Relaxed structures: Ni4GeSi3

Hydrostatic pressure was applied to Ni4GeSi3. The atoms and the lattice relaxed at each pressure.

Ni4GeSi3 (P21), relaxed in PBEsol (VASP):
{"group": "P2_1", "cell": {"a": 5.205, "b": 5.596, "c": 6.672, "beta": 90.02}, "sites": [["Ge", "2a", 0.0656, 0.9136, 0.6243], ["Ni", "2a", 0.245, 0.3095, 0.1196], ["Ni", "2a", 0.2493, 0.3153, 0.6308], ["Ni", "2a", 0.2605, 0.6844, 0.8812], ["Ni", "2a", 0.2678, 0.69, 0.3684], ["Si", "2a", 0.0699, 0.9182, 0.1251], ["Si", "2a", 0.4305, 0.08, 0.8769], ["Si", "2a", 0.4324, 0.0888, 0.3732]]}

Ni4GeSi3 (P21), relaxed in PBE (SIESTA):
{"group": "P2_1", "cell": {"a": 5.364, "b": 5.742, "c": 6.548, "beta": 90.04}, "sites": [["Ge", "2a", 0.0629, 0.9172, 0.6233], ["Ni", "2a", 0.2466, 0.3086, 0.1153], ["Ni", "2a", 0.2535, 0.3154, 0.6355], ["Ni", "2a", 0.2603, 0.6846, 0.8852], ["Ni", "2a", 0.2688, 0.6908, 0.364], ["Si", "2a", 0.0693, 0.9261, 0.1256], ["Si", "2a", 0.4299, 0.0703, 0.8772], ["Si", "2a", 0.4342, 0.0871, 0.373]]}

Ni4GeSi3 (P21), at 2 GPa, relaxed in PBEsol (VASP):
{"group": "P2_1", "cell": {"a": 5.187, "b": 5.571, "c": 6.65, "beta": 90.02}, "sites": [["Ge", "2a", 0.0661, 0.9134, 0.6243], ["Ni", "2a", 0.2445, 0.3101, 0.1195], ["Ni", "2a", 0.2488, 0.3159, 0.6308], ["Ni", "2a", 0.2608, 0.684, 0.8811], ["Ni", "2a", 0.2682, 0.6894, 0.3685], ["Si", "2a", 0.0704, 0.9179, 0.1252], ["Si", "2a", 0.43, 0.0802, 0.8769], ["Si", "2a", 0.4318, 0.0891, 0.3732]]}

Ni4GeSi3 (P21), at 2 GPa, relaxed in r2SCAN (VASP):
{"group": "P2_1", "cell": {"a": 5.192, "b": 5.617, "c": 6.644, "beta": 90.02}, "sites": [["Ge", "2a", 0.0652, 0.9157, 0.6244], ["Ni", "2a", 0.2461, 0.3083, 0.1192], ["Ni", "2a", 0.2504, 0.3139, 0.6311], ["Ni", "2a", 0.2592, 0.6854, 0.8812], ["Ni", "2a", 0.2666, 0.6917, 0.3684], ["Si", "2a", 0.0707, 0.9206, 0.125], ["Si", "2a", 0.4306, 0.0778, 0.8771], ["Si", "2a", 0.4323, 0.0866, 0.373]]}

Ni4GeSi3 (P21), at 2 GPa, relaxed in PBE (SIESTA):
{"group": "P2_1", "cell": {"a": 5.348, "b": 5.719, "c": 6.517, "beta": 90.05}, "sites": [["Ge", "2a", 0.0636, 0.918, 0.6234], ["Ni", "2a", 0.2461, 0.309, 0.1154], ["Ni", "2a", 0.2529, 0.3158, 0.635], ["Ni", "2a", 0.2605, 0.6842, 0.8852], ["Ni", "2a", 0.2694, 0.6899, 0.3645], ["Si", "2a", 0.0697, 0.926, 0.126], ["Si", "2a", 0.4294, 0.0703, 0.8772], ["Si", "2a", 0.4336, 0.0868, 0.3728]]}

Ni4GeSi3 (P21), at 4 GPa, relaxed in PBEsol (VASP):
{"group": "P2_1", "cell": {"a": 5.17, "b": 5.546, "c": 6.632, "beta": 90.02}, "sites": [["Ge", "2a", 0.0668, 0.913, 0.6242], ["Ni", "2a", 0.244, 0.3106, 0.1197], ["Ni", "2a", 0.2482, 0.3164, 0.6307], ["Ni", "2a", 0.2612, 0.6836, 0.8812], ["Ni", "2a", 0.2686, 0.6888, 0.3685], ["Si", "2a", 0.0708, 0.9177, 0.1252], ["Si", "2a", 0.4293, 0.0805, 0.8769], ["Si", "2a", 0.4314, 0.0895, 0.3732]]}

Ni4GeSi3 (P21), at 4 GPa, relaxed in r2SCAN (VASP):
{"group": "P2_1", "cell": {"a": 5.176, "b": 5.593, "c": 6.622, "beta": 90.02}, "sites": [["Ge", "2a", 0.0657, 0.9154, 0.6244], ["Ni", "2a", 0.2456, 0.3088, 0.1192], ["Ni", "2a", 0.2499, 0.3144, 0.6311], ["Ni", "2a", 0.2596, 0.685, 0.8811], ["Ni", "2a", 0.2669, 0.691, 0.3685], ["Si", "2a", 0.0711, 0.9203, 0.125], ["Si", "2a", 0.4301, 0.0781, 0.877], ["Si", "2a", 0.4318, 0.0869, 0.373]]}

Ni4GeSi3 (P21), at 4 GPa, relaxed in PBE (SIESTA):
{"group": "P2_1", "cell": {"a": 5.34, "b": 5.701, "c": 6.473, "beta": 90.05}, "sites": [["Ge", "2a", 0.0642, 0.9182, 0.623], ["Ni", "2a", 0.2459, 0.3097, 0.1167], ["Ni", "2a", 0.2525, 0.3165, 0.6341], ["Ni", "2a", 0.2609, 0.684, 0.8855], ["Ni", "2a", 0.2698, 0.6889, 0.3638], ["Si", "2a", 0.0695, 0.9265, 0.126], ["Si", "2a", 0.4284, 0.0703, 0.8774], ["Si", "2a", 0.4335, 0.0859, 0.373]]}

Ni4GeSi3 (P21), at 6 GPa, relaxed in PBEsol (VASP):
{"group": "P2_1", "cell": {"a": 5.155, "b": 5.523, "c": 6.612, "beta": 90.02}, "sites": [["Ge", "2a", 0.0673, 0.9128, 0.6242], ["Ni", "2a", 0.2436, 0.3111, 0.1198], ["Ni", "2a", 0.2478, 0.3168, 0.6305], ["Ni", "2a", 0.2615, 0.6832, 0.8811], ["Ni", "2a", 0.269, 0.6883, 0.3685], ["Si", "2a", 0.0712, 0.9174, 0.1252], ["Si", "2a", 0.4288, 0.0808, 0.8769], ["Si", "2a", 0.4309, 0.0897, 0.3732]]}

Ni4GeSi3 (P21), at 6 GPa, relaxed in r2SCAN (VASP):
{"group": "P2_1", "cell": {"a": 5.161, "b": 5.57, "c": 6.601, "beta": 90.02}, "sites": [["Ge", "2a", 0.0663, 0.9151, 0.6243], ["Ni", "2a", 0.2452, 0.3094, 0.1194], ["Ni", "2a", 0.2495, 0.3149, 0.631], ["Ni", "2a", 0.2599, 0.6846, 0.8811], ["Ni", "2a", 0.2673, 0.6904, 0.3685], ["Si", "2a", 0.0715, 0.9201, 0.1251], ["Si", "2a", 0.4296, 0.0783, 0.877], ["Si", "2a", 0.4314, 0.0871, 0.373]]}

Ni4GeSi3 (P21), at 6 GPa, relaxed in PBE (SIESTA):
{"group": "P2_1", "cell": {"a": 5.325, "b": 5.68, "c": 6.444, "beta": 90.03}, "sites": [["Ge", "2a", 0.064, 0.918, 0.6229], ["Ni", "2a", 0.2454, 0.3101, 0.1165], ["Ni", "2a", 0.2523, 0.3171, 0.6346], ["Ni", "2a", 0.2613, 0.6836, 0.8849], ["Ni", "2a", 0.2702, 0.6887, 0.3643], ["Si", "2a", 0.0701, 0.9264, 0.126], ["Si", "2a", 0.4282, 0.07, 0.8774], ["Si", "2a", 0.4327, 0.086, 0.3731]]}

Ni4GeSi3 (P21), at 8 GPa, relaxed in PBEsol (VASP):
{"group": "P2_1", "cell": {"a": 5.139, "b": 5.5, "c": 6.596, "beta": 90.02}, "sites": [["Ge", "2a", 0.0678, 0.9124, 0.6242], ["Ni", "2a", 0.2432, 0.3115, 0.1198], ["Ni", "2a", 0.2474, 0.3173, 0.6306], ["Ni", "2a", 0.2619, 0.6828, 0.881], ["Ni", "2a", 0.2693, 0.6878, 0.3686], ["Si", "2a", 0.0717, 0.917, 0.1253], ["Si", "2a", 0.4284, 0.0811, 0.8769], ["Si", "2a", 0.4304, 0.0901, 0.3733]]}

Ni4GeSi3 (P21), at 8 GPa, relaxed in r2SCAN (VASP):
{"group": "P2_1", "cell": {"a": 5.146, "b": 5.547, "c": 6.581, "beta": 90.02}, "sites": [["Ge", "2a", 0.0667, 0.9149, 0.6243], ["Ni", "2a", 0.2448, 0.3099, 0.1194], ["Ni", "2a", 0.249, 0.3153, 0.6309], ["Ni", "2a", 0.2602, 0.6843, 0.881], ["Ni", "2a", 0.2677, 0.6898, 0.3686], ["Si", "2a", 0.0719, 0.9198, 0.1252], ["Si", "2a", 0.4292, 0.0786, 0.8771], ["Si", "2a", 0.4309, 0.0874, 0.373]]}

Ni4GeSi3 (P21), at 8 GPa, relaxed in PBE (SIESTA):
{"group": "P2_1", "cell": {"a": 5.306, "b": 5.658, "c": 6.428, "beta": 90.03}, "sites": [["Ge", "2a", 0.0644, 0.9178, 0.6227], ["Ni", "2a", 0.2449, 0.3105, 0.1164], ["Ni", "2a", 0.2522, 0.3175, 0.6345], ["Ni", "2a", 0.2614, 0.6833, 0.8845], ["Ni", "2a", 0.2708, 0.6885, 0.3648], ["Si", "2a", 0.0706, 0.926, 0.1261], ["Si", "2a", 0.4279, 0.0701, 0.8775], ["Si", "2a", 0.4319, 0.0863, 0.373]]}
